Relaxed structures: SrUSe2O8

In SrUSe2O8, one O atom in 16 (site 5 of 8) was replaced by F or S. All runs used one cell of 24 atoms, in which the atoms and the lattice relaxed.

SrUSe2O8 (P-1), relaxed in PBEsol (our DFT code):
{"group": "P-1", "cell": {"a": 5.697, "b": 6.774, "c": 11.271, "alpha": 104.84, "beta": 93.73, "gamma": 109.34}, "sites": [["O", "2i", 0.0593, 0.6645, 0.9099], ["O", "2i", 0.0609, 0.5222, 0.6566], ["O", "2i", 0.1744, 0.8954, 0.4429], ["O", "2i", 0.1792, 0.9808, 0.7518], ["O", "2i", 0.3826, 0.4182, 0.8427], ["O", "2i", 0.4005, 0.1855, 0.2436], ["O", "2i", 0.4037, 0.1335, 0.9706], ["O", "2i", 0.4225, 0.6226, 0.4265], ["Se", "2i", 0.1951, 0.1927, 0.8779], ["Se", "2i", 0.2272, 0.6913, 0.341], ["Sr", "2i", 0.168, 0.2501, 0.4377], ["U", "2i", 0.3313, 0.7403, 0.8363]]}

SrUSe2O8 (P-1), relaxed in r2SCAN (VASP):
{"group": "P-1", "cell": {"a": 5.68, "b": 6.81, "c": 11.301, "alpha": 104.34, "beta": 93.51, "gamma": 109.91}, "sites": [["O", "2i", 0.0562, 0.6639, 0.9105], ["O", "2i", 0.0591, 0.5189, 0.6584], ["O", "2i", 0.1781, 0.8959, 0.4405], ["O", "2i", 0.1882, 0.9821, 0.7514], ["O", "2i", 0.3794, 0.4161, 0.8443], ["O", "2i", 0.3951, 0.1879, 0.2428], ["O", "2i", 0.4006, 0.133, 0.9707], ["O", "2i", 0.4244, 0.6257, 0.4248], ["Se", "2i", 0.192, 0.1867, 0.8763], ["Se", "2i", 0.2311, 0.6949, 0.3394], ["Sr", "2i", 0.1654, 0.251, 0.4377], ["U", "2i", 0.3325, 0.7381, 0.8369]]}

F substituting for O (site 5 of 8) in SrUSe2O8 (P-1), 1 in 16, spin-polarized, relaxed in PBEsol (our DFT code):
24
Lattice="5.7434 0.0678 -0.0142 -2.2096 6.4561 -0.016 -0.8048 -3.3922 10.732" pbc="T T T"
O 1.482 5.581 0.303
O 4.535 1.897 0.911
Se 2.737 4.851 1.269
O 2.145 3.304 1.692
U 3.125 1.169 1.761
O 4.532 -0.626 2.635
O 1.744 0.429 2.674
Se -0.528 3.303 3.646
O 4.061 1.99 3.666
O 0.688 2.579 4.547
Sr 0.093 0.139 4.712
O -1.347 4.269 4.753
O 4.096 -1.14 5.923
Sr 2.636 2.993 5.959
O 2.073 0.564 6.132
Se 3.299 -0.155 7.032
O -1.271 1.139 6.981
O 0.938 2.935 8.024
O -1.948 3.636 8.128
F 0.91 0.259 8.943
U -0.342 1.974 8.905
Se -0.321 -2.136 9.591
O -1.674 1.089 9.72
O 1.089 -2.463 10.516

F substituting for O (site 5 of 8) in SrUSe2O8 (P-1), 1 in 16, spin-polarized, relaxed in r2SCAN (VASP):
24
Lattice="5.7544 0.0557 -0.0221 -2.2276 6.4762 0.0228 -0.8144 -3.3394 10.7452" pbc="T T T"
O 1.5 5.616 0.325
O 4.53 1.917 0.922
Se 2.731 4.889 1.311
O 2.135 3.339 1.695
U 3.11 1.193 1.766
O 4.503 -0.631 2.64
O 1.716 0.45 2.67
O 4.056 2.03 3.672
Se -0.545 3.351 3.661
O 0.675 2.62 4.544
Sr 0.078 0.164 4.73
O -1.349 4.306 4.784
O 4.076 -1.126 5.934
Sr 2.628 3.016 5.982
O 2.063 0.57 6.176
O -1.293 1.144 7.032
Se 3.29 -0.159 7.061
O 0.917 2.98 8.036
O -1.968 3.681 8.175
U -0.345 2.013 8.944
F 0.957 0.328 9.001
Se -0.325 -2.09 9.584
O -1.664 1.121 9.787
O 1.075 -2.41 10.518

S substituting for O (site 5 of 8) in SrUSe2O8 (P-1), 1 in 16, relaxed in PBEsol (our DFT code):
24
Lattice="5.963 0.135 -0.1299 -2.2224 6.4475 -0.0921 -1.0873 -3.6145 10.811" pbc="T T T"
O 1.329 5.481 0.306
O 4.51 1.871 0.749
Se 2.727 4.771 1.078
U 3.202 1.135 1.72
O 2.186 3.27 1.704
O 4.794 -0.596 2.495
O 1.902 0.399 2.743
O 4.245 1.997 3.568
Se -0.572 3.245 3.639
O 0.668 2.539 4.523
Sr 0.104 0.093 4.677
O -1.381 4.206 4.759
O 4.228 -1.128 5.637
Sr 2.755 2.982 5.732
O 2.171 0.557 5.963
Se 3.431 -0.196 6.792
O -1.407 1.07 6.915
O 0.612 2.808 8.204
O -2.356 3.436 8.172
S 1 -0.29 8.925
U -0.726 1.861 8.951
Se -0.319 -1.882 9.558
O -1.986 0.775 9.622
O 0.724 -2.788 10.636

S substituting for O (site 5 of 8) in SrUSe2O8 (P-1), 1 in 16, relaxed in r2SCAN (VASP):
24
Lattice="5.9777 0.1114 -0.1307 -2.2534 6.4824 -0.0568 -1.0778 -3.5661 10.8277" pbc="T T T"
O 1.359 5.512 0.32
O 4.523 1.872 0.761
Se 2.737 4.823 1.132
U 3.198 1.148 1.731
O 2.199 3.307 1.709
O 4.771 -0.607 2.522
O 1.883 0.412 2.747
O 4.24 2.026 3.578
Se -0.601 3.299 3.662
O 0.643 2.588 4.53
Sr 0.101 0.121 4.698
O -1.402 4.245 4.796
O 4.228 -1.111 5.658
Sr 2.722 3.014 5.788
O 2.181 0.564 5.996
Se 3.439 -0.187 6.819
O -1.422 1.1 6.955
O 0.624 2.853 8.208
O -2.355 3.489 8.224
S 0.979 -0.28 8.947
U -0.717 1.916 8.988
Se -0.319 -1.871 9.574
O -1.989 0.853 9.688
O 0.737 -2.754 10.653
